Relaxed structures from a DFT study of interstitial H in CdS (P63mc)

They can include metastable forms and reference structures, such as a clean host or a free molecule. Learned potentials proposed many of the starting structures, and made any amorphous part.

A periodic cell (Cd24HS24, charge +1), relaxed in r2SCAN+rVV10:
49
Lattice="8.2872 0 -6.7361 -4.1436 7.1769 -6.7361 4.1436 7.1769 6.7361" pbc="T T T"
Cd 4.182 4.765 -10.08
Cd 1.634 8.126 -9.937
S 4.123 4.777 -7.561
S 6.208 8.342 -7.523
S 2.065 8.356 -7.53
Cd 4.154 9.571 -6.76
Cd 2.056 5.939 -6.698
Cd 6.193 5.938 -6.716
Cd -0.022 9.555 -6.7
Cd 8.282 9.563 -6.725
S 8.635 2.579 -4.339
S 4.142 2.448 -4.244
S -2.069 5.945 -4.248
S 2.076 5.99 -4.18
S 6.176 6 -4.192
S 0.019 9.58 -4.175
S 4.145 9.56 -4.233
S 8.279 9.57 -4.196
S 6.257 13.129 -4.231
Cd 0.011 4.788 -3.382
Cd 2.096 8.383 -3.364
Cd 6.208 8.395 -3.367
Cd 4.16 11.925 -3.395
Cd 4.132 4.814 -3.311
Cd 8.252 4.972 -3.287
Cd -1.913 8.222 -3.267
S 2.086 1.184 -0.874
S 10.309 8.342 -0.857
S 4.142 11.963 -0.861
S -0.023 4.787 -0.847
S 4.112 4.762 -0.795
S 8.246 4.786 -0.799
S 2.051 8.371 -0.835
S 6.175 8.357 -0.836
S -0.018 11.945 -0.833
Cd -0.042 2.354 -0.203
Cd 8.246 9.552 -0.057
Cd 2.06 13.145 -0.053
Cd 2.041 5.989 -0.012
Cd 6.164 5.983 0.022
Cd 10.349 5.959 -0.036
Cd 4.114 9.576 -0.019
H 1.448 3.198 1.993
S 2.089 5.989 2.531
S 6.245 5.995 2.549
S 4.134 9.585 2.518
Cd 2.073 8.383 3.331
Cd 6.199 8.401 3.318
Cd 4.172 4.81 3.376

A periodic cell (Cd24HS24, charge -1), relaxed in r2SCAN+rVV10:
49
Lattice="8.2872 0 -6.7361 -4.1436 7.1769 -6.7361 4.1436 7.1769 6.7361" pbc="T T T"
Cd 4.214 4.879 -10.099
Cd 6.228 8.759 -9.999
H 6.205 10.73 -9.421
S 4.172 4.749 -7.552
S 2.116 8.34 -7.623
S 6.221 8.28 -7.477
Cd 2.089 5.958 -6.764
Cd 4.172 9.538 -6.71
Cd 8.246 9.57 -6.716
Cd 6.189 13.08 -6.729
Cd 6.251 5.898 -6.631
Cd -2.064 6.026 -6.644
S 8.155 2.296 -4.346
S 0.151 9.502 -4.333
S 4.095 2.353 -4.231
S 2.144 5.937 -4.225
S 4.224 9.538 -4.169
S 8.284 9.642 -4.174
S 6.177 13.085 -4.182
S 6.405 5.877 -4.113
S -2.057 6.196 -4.122
Cd 6.152 1.128 -3.426
Cd 4.253 4.76 -3.424
Cd -0.025 4.877 -3.425
Cd 2.154 8.328 -3.405
Cd 6.29 8.29 -3.369
Cd 4.064 11.944 -3.364
Cd 8.613 4.572 -3.27
Cd -0.247 11.798 -3.293
S 2.075 1.183 -0.894
S -0.013 4.743 -0.891
S 4.125 4.764 -0.89
S 10.313 8.291 -0.889
S 2.034 8.389 -0.872
S 6.173 8.331 -0.819
S 0.038 11.975 -0.755
S 4.121 11.975 -0.815
S 8.211 4.764 -0.743
Cd -0.036 2.332 -0.114
Cd 4.171 2.362 -0.102
Cd 2.047 5.972 -0.101
Cd 8.269 9.513 -0.034
Cd 4.108 9.567 -0.026
Cd 6.142 5.951 0.08
S 2.091 6.101 2.404
S 4.146 9.636 2.512
S 6.077 5.891 2.604
Cd 6.161 8.312 3.308
Cd 2.073 8.428 3.31

A periodic cell (Cd24HS24, atomic moments summing to 0.6 μB), relaxed in r2SCAN+rVV10:
49
Lattice="8.2872 0 -6.7361 -4.1436 7.1769 -6.7361 4.1436 7.1769 6.7361" pbc="T T T"
Cd 4.181 4.815 -10.096
Cd 2.048 8.341 -10.108
Cd 6.228 8.485 -10.076
H 6.157 10.688 -9.561
S 4.15 4.759 -7.558
S 2.078 8.347 -7.576
S 6.211 8.335 -7.536
Cd 2.069 5.952 -6.751
Cd 6.227 5.939 -6.712
Cd -2.084 5.98 -6.712
Cd 4.142 9.539 -6.715
Cd 8.27 9.554 -6.716
Cd 6.201 13.118 -6.717
S 8.237 2.35 -4.261
S 0.065 9.543 -4.251
S 4.139 2.373 -4.213
S 6.301 5.941 -4.176
S 2.111 5.962 -4.213
S -2.059 6.06 -4.175
S 4.182 9.549 -4.182
S 8.297 9.593 -4.183
S 6.209 13.128 -4.183
Cd 0.007 4.814 -3.402
Cd 4.197 4.771 -3.4
Cd 2.114 8.346 -3.373
Cd 6.255 8.338 -3.361
Cd -0.058 11.915 -3.351
Cd 4.124 11.945 -3.359
Cd 8.395 4.716 -3.342
S 2.064 1.174 -0.862
S -0.007 4.76 -0.862
S 4.135 4.761 -0.86
S 8.266 4.757 -0.803
S 6.197 8.34 -0.823
S 10.341 8.328 -0.844
S 2.049 8.36 -0.841
S -0.003 11.947 -0.81
S 4.125 11.95 -0.82
Cd -0.014 2.364 -0.062
Cd 4.136 2.366 -0.05
Cd 6.187 5.947 0.015
Cd 2.063 5.956 -0.046
Cd 4.123 9.548 -0.015
Cd 8.277 9.533 -0.015
S 2.089 6.024 2.489
S 4.151 9.589 2.523
S 6.181 5.943 2.552
Cd 6.206 8.35 3.333
Cd 2.086 8.397 3.36

A periodic cell (Cd24HS24, charge +1), relaxed in r2SCAN+rVV10:
49
Lattice="8.2872 0 -6.7361 -4.1436 7.1769 -6.7361 4.1436 7.1769 6.7361" pbc="T T T"
Cd 2.124 8.332 -10.187
Cd 4.12 4.781 -10.065
Cd 6.058 8.312 -10.011
S 2.101 8.33 -7.612
S 4.107 4.768 -7.53
S 6.168 8.378 -7.51
Cd 8.229 2.406 -6.77
Cd 2.007 5.937 -6.769
Cd 4.102 2.389 -6.666
Cd 6.167 5.981 -6.715
Cd 4.106 9.594 -6.709
Cd 8.248 9.577 -6.711
H -0.122 9.544 -5.236
S 8.283 2.427 -4.238
S -2.112 5.988 -4.187
S 2.001 5.985 -4.237
S 6.213 6.026 -4.187
S 4.125 9.584 -4.186
S 8.261 9.591 -4.188
S 6.19 13.123 -4.198
S 4.12 2.408 -4.085
S -0.044 9.584 -3.885
Cd -0.047 4.791 -3.355
Cd 8.256 4.795 -3.36
Cd 4.115 4.89 -3.438
Cd 4.11 11.969 -3.351
Cd 2.162 8.306 -3.325
Cd 6.208 8.412 -3.337
Cd 10.302 8.393 -3.329
Cd 4.12 2.394 -0.954
S 1.984 1.159 -0.872
S 4.088 4.857 -0.865
S -0.06 4.791 -0.832
S 8.254 4.777 -0.837
S 2.016 8.364 -0.814
S 6.179 8.396 -0.8
S 10.298 8.366 -0.794
S 4.079 11.942 -0.83
S -0.036 11.965 -0.815
Cd 1.986 5.977 0.017
Cd 6.203 5.99 -0.044
Cd 10.316 5.967 0.007
Cd 4.084 9.554 0.01
Cd 2.039 13.137 0.024
S 2.023 6.011 2.542
S 6.203 5.97 2.491
S 4.072 9.588 2.54
Cd 6.112 8.348 3.292
Cd 4.112 4.957 3.411

A periodic cell (Cd24HS24, charge +1), relaxed in r2SCAN+rVV10:
49
Lattice="8.2872 0 -6.7361 -4.1436 7.1769 -6.7361 4.1436 7.1769 6.7361" pbc="T T T"
Cd 2.104 8.364 -10.072
Cd 6.222 8.385 -10.082
Cd 4.164 4.819 -10.022
S 6.185 8.364 -7.55
S 4.137 4.779 -7.509
S 2.058 8.382 -7.547
Cd 8.252 9.559 -6.757
Cd 4.129 2.402 -6.676
Cd -2.077 5.961 -6.697
Cd 2.068 5.999 -6.718
Cd 6.195 5.989 -6.689
Cd 0 9.572 -6.696
Cd 4.124 9.575 -6.723
Cd 6.207 13.115 -6.664
S 8.295 2.347 -4.233
S 4.207 2.437 -4.16
S -2.071 5.99 -4.17
S 2.14 6.032 -4.181
S 6.273 6.011 -4.16
S -0.007 9.591 -4.165
S 4.115 9.615 -4.187
S 8.246 9.626 -4.208
S 6.235 13.153 -4.149
Cd 8.285 4.691 -3.365
Cd 6.152 8.412 -3.375
Cd 2.265 1.123 -3.28
Cd 4.196 4.827 -3.328
Cd 0.044 4.988 -3.297
Cd 2.065 8.415 -3.344
Cd 0.046 11.964 -3.302
Cd 4.152 11.992 -3.339
Cd 9.707 7.991 -3.122
S 2.079 1.177 -0.789
S -0.029 4.783 -0.801
S 4.136 4.779 -0.801
S 8.291 4.787 -0.833
S 10.343 8.348 -0.772
S 2.047 8.362 -0.796
S 6.242 8.362 -0.834
S -0.007 11.963 -0.785
S 4.143 11.976 -0.806
Cd 4.137 9.553 -0.135
Cd 0.017 2.391 -0.025
Cd 2.061 5.962 -0.015
Cd 6.214 5.966 -0.002
S 2.091 5.905 2.529
S 6.22 5.986 2.537
S 4.473 9.758 2.465
H 3.39 9.149 2.986

A periodic cell (Cd48HS48, charge +1), relaxed in r2SCAN+rVV10:
97
Lattice="0 0 13.4722 12.4308 7.1769 0 0 14.3539 0" pbc="T T T"
Cd 12.429 16.75 0.081
S 0.005 2.387 2.495
S 4.15 2.4 2.487
S 2.074 5.944 2.487
S 6.209 5.994 2.494
S 10.327 6.009 2.49
S 4.184 9.593 2.487
S 8.294 9.577 2.49
S 10.363 13.121 2.498
S 2.11 13.186 2.49
S 6.234 13.171 2.495
S 8.258 16.771 2.499
S 0.006 9.574 2.66
Cd 2.084 1.221 3.334
Cd 0.005 4.767 3.34
Cd 4.159 4.779 3.332
Cd 8.272 4.804 3.339
Cd 2.178 8.318 3.274
Cd 6.238 8.376 3.335
Cd 10.36 8.396 3.336
Cd 4.168 11.977 3.332
Cd 8.279 11.954 3.342
Cd 0.003 12.084 3.276
Cd 10.267 15.497 3.28
Cd 6.203 15.552 3.339
Cd 0.01 9.576 5.754
S 2.074 1.204 5.869
S 4.143 4.791 5.867
S 8.275 4.797 5.873
S 2.138 8.337 5.853
S 6.217 8.38 5.869
S 10.361 8.379 5.87
S 4.157 11.975 5.869
S 8.293 11.97 5.876
S 12.429 11.954 5.875
S 10.305 15.52 5.861
S 6.222 15.558 5.873
S 12.428 19.216 5.855
Cd 0.002 2.383 6.705
Cd 4.147 2.399 6.688
Cd 2.063 5.947 6.709
Cd 6.201 5.994 6.703
Cd 10.323 5.998 6.713
Cd 4.171 9.599 6.709
Cd 8.29 9.575 6.688
Cd 10.369 13.132 6.718
Cd 2.105 13.174 6.707
Cd 6.23 13.171 6.706
Cd 8.269 16.775 6.71
H 12.379 16.735 8.233
S 0.002 2.401 9.236
S 4.148 2.405 9.223
S 2.064 5.981 9.239
S 6.215 5.992 9.235
S 10.347 5.993 9.245
S 4.154 9.587 9.243
S 8.294 9.581 9.221
S 2.083 13.169 9.242
S 6.226 13.169 9.238
S 10.369 13.161 9.25
S 8.292 16.762 9.243
S 12.422 16.749 9.572
Cd 2.081 1.221 10.059
Cd 0.003 4.779 10.083
Cd 4.152 4.787 10.057
Cd 8.275 4.799 10.083
Cd 2.204 8.305 10.15
Cd 6.236 8.383 10.057
Cd 10.357 8.398 10.062
Cd 4.16 11.981 10.084
Cd 8.287 11.96 10.06
Cd 6.208 15.56 10.058
Cd -0.001 12.122 10.155
Cd 10.223 15.479 10.179
S 2.069 1.21 12.59
S 4.146 4.79 12.588
S 8.283 4.791 12.607
S 6.22 8.376 12.588
S 10.359 8.387 12.592
S 4.146 11.971 12.608
S 8.283 11.965 12.591
S 12.428 11.964 12.605
S 6.213 15.554 12.59
S 2.057 8.383 12.667
S 10.364 15.556 12.69
S 12.428 19.13 12.672
Cd -0.001 2.396 13.432
Cd 4.143 2.4 13.423
Cd 2.075 5.964 13.426
Cd 6.209 5.99 13.43
Cd 10.341 6.006 13.428
Cd 4.164 9.579 13.424
Cd 8.286 9.575 13.427
Cd 10.351 13.133 13.437
Cd 2.085 13.182 13.429
Cd 6.222 13.168 13.432
Cd 8.26 16.759 13.439

A periodic cell (Cd48HS48, charge -1), relaxed in r2SCAN+rVV10:
97
Lattice="0 0 13.4722 12.4308 7.1769 0 0 14.3539 0" pbc="T T T"
Cd 10.353 5.988 0.033
Cd 0.01 9.595 0.034
Cd 4.141 9.595 0.032
Cd 8.283 9.573 0.032
Cd 6.234 13.166 0.034
Cd 8.302 16.747 0.033
Cd 6.19 5.978 0.098
Cd 2.079 13.215 0.112
Cd 10.4 13.151 0.112
S 2.084 6.165 2.424
S 12.277 9.492 2.407
S 4.308 16.684 2.422
S 6.074 5.914 2.619
S 8.226 9.559 2.561
S 0.006 9.666 2.564
S 4.153 9.668 2.562
S 6.29 13.13 2.564
S 10.546 13.078 2.628
S 2.086 13.386 2.628
S 8.369 16.725 2.563
S 10.311 20.3 2.563
Cd 3.871 4.639 3.437
Cd 8.206 4.78 3.362
Cd 6.159 8.328 3.362
Cd 10.286 8.34 3.377
Cd 2.08 8.473 3.378
Cd 8.403 11.968 3.36
Cd 0.059 12.078 3.359
Cd 4.114 12.079 3.36
Cd 6.302 15.522 3.379
Cd 10.437 15.49 3.362
Cd 2.076 1.608 3.464
Cd 0.332 4.602 3.458
H 2.067 3.59 4.037
S 8.3 4.799 5.912
S 2.07 8.362 5.922
S 6.229 8.393 5.911
S 10.367 8.384 5.922
S -0.001 11.949 5.908
S 4.145 11.949 5.909
S 8.267 11.979 5.908
S 6.202 15.566 5.923
S 10.344 15.569 5.911
S 4.19 4.822 5.977
S 12.371 11.99 5.989
S 2.07 15.494 5.992
Cd 0.028 2.408 6.744
Cd 4.108 2.42 6.736
Cd 2.061 5.944 6.733
Cd 4.145 9.559 6.738
Cd 8.297 9.593 6.738
Cd 6.196 13.169 6.74
Cd 12.426 16.738 6.74
Cd 8.276 16.765 6.74
Cd 10.375 20.341 6.737
Cd 6.254 6.015 6.758
Cd 2.073 13.107 6.764
Cd 10.309 13.192 6.762
S 2.074 6.001 9.281
S 6.241 6.003 9.297
S 4.161 9.586 9.283
S 8.274 9.591 9.282
S 12.422 9.569 9.291
S 2.078 13.138 9.302
S 6.217 13.149 9.284
S 10.338 13.181 9.3
S 4.16 16.751 9.284
S 8.307 16.764 9.284
S 12.418 16.764 9.284
S 10.365 20.321 9.281
Cd 4.156 4.802 10.08
Cd 8.29 4.793 10.147
Cd 2.074 8.401 10.085
Cd 6.218 8.384 10.145
Cd 10.339 8.367 10.082
Cd 12.422 11.977 10.079
Cd 2.078 15.545 10.08
Cd 6.238 15.549 10.086
Cd 0.004 11.97 10.152
Cd 4.15 11.968 10.152
Cd 8.29 11.972 10.152
Cd 10.364 15.56 10.152
S 2.08 1.206 12.608
S 0 4.801 12.608
S 4.155 4.803 12.61
S 2.075 8.434 12.612
S 10.314 8.356 12.607
S 6.265 15.536 12.612
S 8.268 4.793 12.683
S 6.204 8.369 12.681
S 0.02 11.999 12.688
S 4.136 11.999 12.688
S 8.32 11.974 12.687
S 10.381 15.542 12.687
Cd 2.076 6.018 13.394
Cd 12.409 9.566 13.38
Cd 4.174 16.748 13.392

A periodic cell (Cd48HS48, atomic moments summing to 0.6 μB), relaxed in r2SCAN+rVV10:
97
Lattice="0 0 13.4722 12.4308 7.1769 0 0 14.3539 0" pbc="T T T"
Cd 6.218 5.986 0.013
Cd 10.36 5.982 0.001
Cd 0.006 9.583 0.004
Cd 4.149 9.584 0.003
Cd 8.286 9.574 0.001
Cd 2.078 13.177 0.024
Cd 6.227 13.161 0.004
Cd 10.375 13.159 0.021
Cd 8.3 16.749 0.003
S 2.088 6.044 2.498
S 6.208 5.981 2.548
S 10.35 5.976 2.536
S 12.378 9.543 2.483
S 0.014 9.609 2.54
S 4.148 9.611 2.539
S 8.275 9.569 2.536
S 6.252 13.157 2.539
S 4.209 16.736 2.495
S 8.323 16.737 2.538
S 10.41 13.146 2.554
S 2.085 13.22 2.556
Cd 2.083 1.293 3.374
Cd 0.077 4.753 3.372
Cd 4.115 4.773 3.365
Cd 8.279 4.779 3.364
Cd 2.081 8.42 3.373
Cd 6.202 8.376 3.364
Cd 10.329 8.359 3.372
Cd 0.019 12.003 3.364
Cd 4.149 12.005 3.365
Cd 8.325 11.963 3.364
Cd 6.26 15.541 3.373
Cd 10.396 15.541 3.365
H 2.024 3.542 3.949
S 4.147 4.791 5.908
S 8.288 4.788 5.902
S 2.072 8.372 5.906
S 6.218 8.378 5.902
S 10.361 8.375 5.906
S 0.002 11.96 5.903
S 4.146 11.96 5.903
S 8.284 11.968 5.902
S 12.423 11.963 5.917
S 2.073 15.543 5.919
S 6.213 15.556 5.906
S 10.358 15.555 5.903
Cd 0.002 2.391 6.744
Cd 4.14 2.4 6.742
Cd 2.068 5.977 6.741
Cd 6.222 5.988 6.731
Cd 0 9.57 6.732
Cd 4.146 9.569 6.732
Cd 8.287 9.576 6.73
Cd 2.075 13.144 6.735
Cd 6.213 13.162 6.732
Cd 10.348 13.167 6.734
Cd 8.288 16.751 6.731
Cd 10.362 20.333 6.73
S 2.076 5.991 9.277
S 6.227 5.99 9.267
S 4.152 9.579 9.27
S 8.286 9.578 9.268
S 12.429 9.569 9.28
S 2.077 13.153 9.271
S 6.22 13.155 9.271
S 10.356 13.166 9.27
S 4.154 16.748 9.278
S 8.299 16.752 9.269
S 12.429 16.755 9.271
S 10.364 20.33 9.268
Cd 4.155 4.794 10.089
Cd 8.291 4.788 10.108
Cd 2.076 8.39 10.093
Cd 6.218 8.379 10.107
Cd 10.35 8.369 10.091
Cd 0.004 11.966 10.113
Cd 4.149 11.967 10.114
Cd 8.292 11.966 10.112
Cd 12.428 11.97 10.09
Cd 2.077 15.546 10.091
Cd 6.231 15.548 10.093
Cd 10.365 15.554 10.112
S 2.081 1.204 12.625
S 0.007 4.794 12.625
S 4.153 4.795 12.625
S 8.287 4.788 12.646
S 2.077 8.397 12.629
S 6.214 8.377 12.646
S 10.347 8.369 12.627
S 6.238 15.548 12.629
S 0.012 11.977 12.652
S 4.146 11.978 12.653
S 8.302 11.968 12.651
S 10.372 15.55 12.651
Cd 2.08 5.998 13.431
Cd 12.427 9.571 13.416
Cd 4.161 16.751 13.427

A periodic cell (Cd24HS24, charge +1), relaxed in r2SCAN+rVV10:
49
Lattice="8.2872 0 -6.7361 -4.1436 7.1769 -6.7361 4.1436 7.1769 6.7361" pbc="T T T"
Cd 4.176 4.806 -10.137
S 4.155 4.804 -7.604
S 6.233 8.384 -7.6
S 2.052 8.397 -7.383
Cd 2.032 5.804 -6.772
Cd 4.29 9.695 -6.77
Cd 6.198 6.01 -6.735
Cd 8.277 9.592 -6.717
H 2.058 8.383 -6.032
S 4.087 2.462 -4.193
S 8.334 2.463 -4.203
S -2.067 6.021 -4.214
S 2.053 6.039 -4.241
S 6.192 6.041 -4.215
S 0.009 9.605 -4.238
S 4.12 9.595 -4.239
S 8.281 9.591 -4.189
S 6.198 13.131 -4.199
Cd 6.213 1.231 -3.972
Cd 0.005 4.833 -3.374
Cd 4.126 4.871 -3.388
Cd 8.267 4.872 -3.406
Cd -2.038 8.396 -3.389
Cd 6.194 8.428 -3.372
Cd 4.088 11.973 -3.389
Cd 2.061 8.411 -3.315
Cd 10.349 8.413 -3.322
S 2.026 1.188 -0.872
S 8.239 4.85 -0.876
S 4.104 4.855 -0.863
S 4.07 11.956 -0.864
S -0.021 4.831 -0.843
S 2.043 8.395 -0.816
S 6.163 8.405 -0.84
S 10.335 8.4 -0.76
S -0.022 11.968 -0.843
Cd 0.009 2.452 -0.042
Cd 3.962 2.513 -0.033
Cd 2.035 6.017 0.02
Cd 6.175 6.019 -0.006
Cd 10.34 5.963 -0.039
Cd 4.101 9.581 0.022
Cd 8.218 9.601 -0.032
Cd 2.031 13.17 0.003
S 2.074 6.034 2.548
S 6.19 6.008 2.515
S 4.113 9.618 2.55
Cd 6.168 8.385 3.332
Cd 4.128 4.809 3.361

A periodic cell (Cd24HS24, charge +1), relaxed in HSE06:
49
Lattice="8.2872 0 -6.7361 -4.1436 7.1769 -6.7361 4.1436 7.1769 6.7361" pbc="T T T"
Cd 2.121 8.333 -10.19
Cd 4.117 4.774 -10.065
Cd 6.051 8.306 -10.019
S 2.095 8.341 -7.619
S 4.106 4.771 -7.528
S 6.168 8.377 -7.52
Cd 8.235 2.409 -6.771
Cd 2.008 5.948 -6.769
Cd 4.102 2.39 -6.669
Cd 6.168 5.982 -6.715
Cd 4.108 9.594 -6.71
Cd 8.247 9.575 -6.71
H -0.104 9.556 -5.215
S 8.28 2.425 -4.236
S -2.115 5.982 -4.187
S 2.004 5.99 -4.235
S 6.21 6.022 -4.187
S 4.124 9.582 -4.186
S 8.258 9.585 -4.187
S 6.191 13.125 -4.196
S 4.115 2.405 -4.084
S -0.045 9.579 -3.876
Cd -0.044 4.792 -3.356
Cd 8.258 4.796 -3.358
Cd 4.113 4.888 -3.443
Cd 4.11 11.97 -3.352
Cd 2.164 8.308 -3.32
Cd 6.205 8.407 -3.334
Cd 10.301 8.393 -3.328
Cd 4.114 2.393 -0.964
S 1.985 1.16 -0.883
S 4.088 4.85 -0.874
S -0.056 4.794 -0.831
S 8.255 4.779 -0.834
S 2.019 8.366 -0.813
S 6.179 8.392 -0.796
S 10.302 8.37 -0.791
S 4.083 11.947 -0.83
S -0.035 11.964 -0.813
Cd 1.992 5.979 0.016
Cd 6.2 5.985 -0.041
Cd 10.32 5.97 0.009
Cd 4.086 9.559 0.009
Cd 2.039 13.139 0.023
S 2.026 6.01 2.542
S 6.197 5.965 2.494
S 4.07 9.588 2.54
Cd 6.107 8.343 3.284
Cd 4.109 4.952 3.416

A periodic cell (Cd24HS24, net moment 1 μB), relaxed in HSE06:
49
Lattice="8.2872 0 -6.7361 -4.1436 7.1769 -6.7361 4.1436 7.1769 6.7361" pbc="T T T"
Cd 4.169 4.808 -10.094
Cd 2.056 8.345 -10.109
H 6.162 10.693 -9.526
S 4.15 4.761 -7.557
S 2.078 8.349 -7.576
S 6.212 8.342 -7.547
Cd 6.226 5.944 -6.721
Cd -2.082 5.977 -6.724
Cd 2.07 5.954 -6.749
Cd 4.142 9.541 -6.717
Cd 8.275 9.553 -6.72
Cd 6.203 13.123 -6.72
S 4.14 2.369 -4.212
S 8.258 2.36 -4.244
S -2.062 6.017 -4.191
S 2.109 5.967 -4.211
S 6.265 5.959 -4.189
S 4.176 9.547 -4.183
S 0.045 9.55 -4.237
S 8.3 9.589 -4.187
S 6.207 13.132 -4.186
Cd 8.351 4.742 -3.355
Cd 0.013 4.807 -3.397
Cd 4.185 4.765 -3.394
Cd 6.253 8.348 -3.36
Cd -2.059 8.43 -3.353
Cd 2.105 8.351 -3.374
Cd -0.022 11.934 -3.36
Cd 4.13 11.941 -3.359
S 2.066 1.178 -0.858
S -0.003 4.759 -0.857
S 4.135 4.761 -0.855
S 8.272 4.756 -0.813
S 6.201 8.342 -0.822
S 10.343 8.333 -0.844
S 2.055 8.36 -0.84
S -0.005 11.945 -0.818
S 4.128 11.949 -0.821
Cd -0.012 2.365 -0.051
Cd 4.138 2.367 -0.041
Cd 6.193 5.949 0.009
Cd 2.064 5.958 -0.039
Cd 4.128 9.549 -0.012
Cd 8.278 9.537 -0.014
S 2.088 6.001 2.501
S 6.206 5.957 2.541
S 4.145 9.585 2.526
Cd 6.204 8.355 3.338
Cd 2.083 8.385 3.358

A periodic cell (Cd24HS24, charge -1), relaxed in HSE06:
49
Lattice="8.2872 0 -6.7361 -4.1436 7.1769 -6.7361 4.1436 7.1769 6.7361" pbc="T T T"
Cd 4.214 4.879 -10.099
Cd 6.228 8.759 -9.999
H 6.205 10.73 -9.421
S 4.172 4.749 -7.552
S 2.116 8.34 -7.623
S 6.221 8.28 -7.477
Cd 2.089 5.958 -6.764
Cd 4.172 9.538 -6.71
Cd 8.246 9.57 -6.716
Cd 6.189 13.08 -6.729
Cd 6.251 5.898 -6.631
Cd -2.064 6.026 -6.644
S 8.155 2.296 -4.346
S 0.151 9.502 -4.333
S 4.095 2.353 -4.231
S 2.144 5.937 -4.225
S 4.224 9.538 -4.169
S 8.284 9.642 -4.174
S 6.177 13.085 -4.182
S 6.405 5.877 -4.113
S -2.057 6.196 -4.122
Cd 6.152 1.128 -3.426
Cd 4.253 4.76 -3.424
Cd -0.025 4.877 -3.425
Cd 2.154 8.328 -3.405
Cd 6.29 8.29 -3.369
Cd 4.064 11.944 -3.364
Cd 8.613 4.572 -3.27
Cd -0.247 11.798 -3.293
S 2.075 1.183 -0.894
S -0.013 4.743 -0.891
S 4.125 4.764 -0.89
S 10.313 8.291 -0.889
S 2.034 8.389 -0.872
S 6.173 8.331 -0.819
S 0.038 11.975 -0.755
S 4.121 11.975 -0.815
S 8.211 4.764 -0.743
Cd -0.036 2.332 -0.114
Cd 4.171 2.362 -0.102
Cd 2.047 5.972 -0.101
Cd 8.269 9.513 -0.034
Cd 4.108 9.567 -0.026
Cd 6.142 5.951 0.08
S 2.091 6.101 2.404
S 4.146 9.636 2.512
S 6.077 5.891 2.604
Cd 6.161 8.312 3.308
Cd 2.073 8.428 3.31

A periodic cell (Cd24HS24, charge +1), relaxed in DD-RSH-CAM:
49
Lattice="8.2872 0 -6.7361 -4.1436 7.1769 -6.7361 4.1436 7.1769 6.7361" pbc="T T T"
Cd 2.125 8.332 -10.19
Cd 4.118 4.775 -10.063
Cd 6.054 8.308 -10.019
S 2.098 8.339 -7.618
S 4.107 4.768 -7.526
S 6.169 8.378 -7.519
Cd 8.235 2.409 -6.772
Cd 2.008 5.946 -6.771
Cd 4.102 2.39 -6.661
Cd 6.169 5.983 -6.716
Cd 4.108 9.593 -6.71
Cd 8.247 9.575 -6.709
H -0.109 9.554 -5.218
S 8.281 2.427 -4.238
S -2.115 5.983 -4.187
S 2.002 5.989 -4.237
S 6.211 6.024 -4.186
S 4.125 9.582 -4.185
S 8.258 9.586 -4.186
S 6.191 13.123 -4.197
S 4.116 2.405 -4.074
S -0.045 9.58 -3.883
Cd -0.045 4.792 -3.356
Cd 8.258 4.797 -3.359
Cd 4.113 4.891 -3.442
Cd 4.11 11.969 -3.352
Cd 2.162 8.308 -3.323
Cd 6.206 8.409 -3.333
Cd 10.301 8.393 -3.327
Cd 4.115 2.393 -0.968
S 1.985 1.159 -0.88
S 4.088 4.852 -0.872
S -0.056 4.793 -0.831
S 8.255 4.779 -0.835
S 2.017 8.366 -0.815
S 6.18 8.394 -0.794
S 10.3 8.369 -0.789
S 4.082 11.946 -0.83
S -0.035 11.963 -0.815
Cd 1.991 5.98 0.016
Cd 6.2 5.986 -0.043
Cd 10.32 5.968 0.008
Cd 4.085 9.558 0.008
Cd 2.038 13.138 0.023
S 2.025 6.011 2.542
S 6.198 5.964 2.492
S 4.069 9.587 2.54
Cd 6.105 8.342 3.286
Cd 4.109 4.951 3.413

A periodic cell (Cd24HS24, net moment 1 μB), relaxed in DD-RSH-CAM:
49
Lattice="8.2872 0 -6.7361 -4.1436 7.1769 -6.7361 4.1436 7.1769 6.7361" pbc="T T T"
Cd 4.161 4.79 -10.099
Cd 2.066 8.351 -10.11
H 6.184 10.718 -9.439
S 4.145 4.761 -7.562
S 6.215 8.341 -7.563
S 2.076 8.353 -7.573
Cd -0.005 9.544 -6.765
Cd 2.071 5.96 -6.746
Cd 6.221 5.951 -6.731
Cd 4.147 9.544 -6.731
Cd 8.276 9.555 -6.733
Cd 6.204 13.124 -6.733
S 4.147 2.377 -4.208
S 8.271 2.365 -4.231
S -2.064 5.992 -4.198
S 2.092 5.968 -4.207
S 6.246 5.966 -4.195
S 0.033 9.547 -4.226
S 4.164 9.557 -4.194
S 8.294 9.572 -4.196
S 6.219 13.136 -4.195
Cd 0.011 4.79 -3.389
Cd 4.169 4.769 -3.388
Cd 8.316 4.76 -3.372
Cd -2.061 8.385 -3.372
Cd 2.096 8.355 -3.373
Cd 6.238 8.356 -3.364
Cd -0.005 11.943 -3.374
Cd 4.142 11.947 -3.364
S 2.065 1.175 -0.85
S -0.004 4.764 -0.849
S 4.14 4.761 -0.848
S 8.27 4.76 -0.828
S 6.205 8.348 -0.826
S 10.349 8.337 -0.839
S 2.057 8.357 -0.836
S -0.001 11.948 -0.83
S 4.136 11.946 -0.826
Cd -0.01 2.368 -0.035
Cd 2.068 5.958 -0.029
Cd 6.2 5.954 0.003
Cd 4.131 9.548 -0.011
Cd 8.283 9.541 -0.011
Cd 2.065 13.147 0.002
S 2.082 5.993 2.51
S 6.213 5.96 2.539
S 4.149 9.568 2.529
Cd 6.214 8.358 3.346
Cd 2.08 8.376 3.359
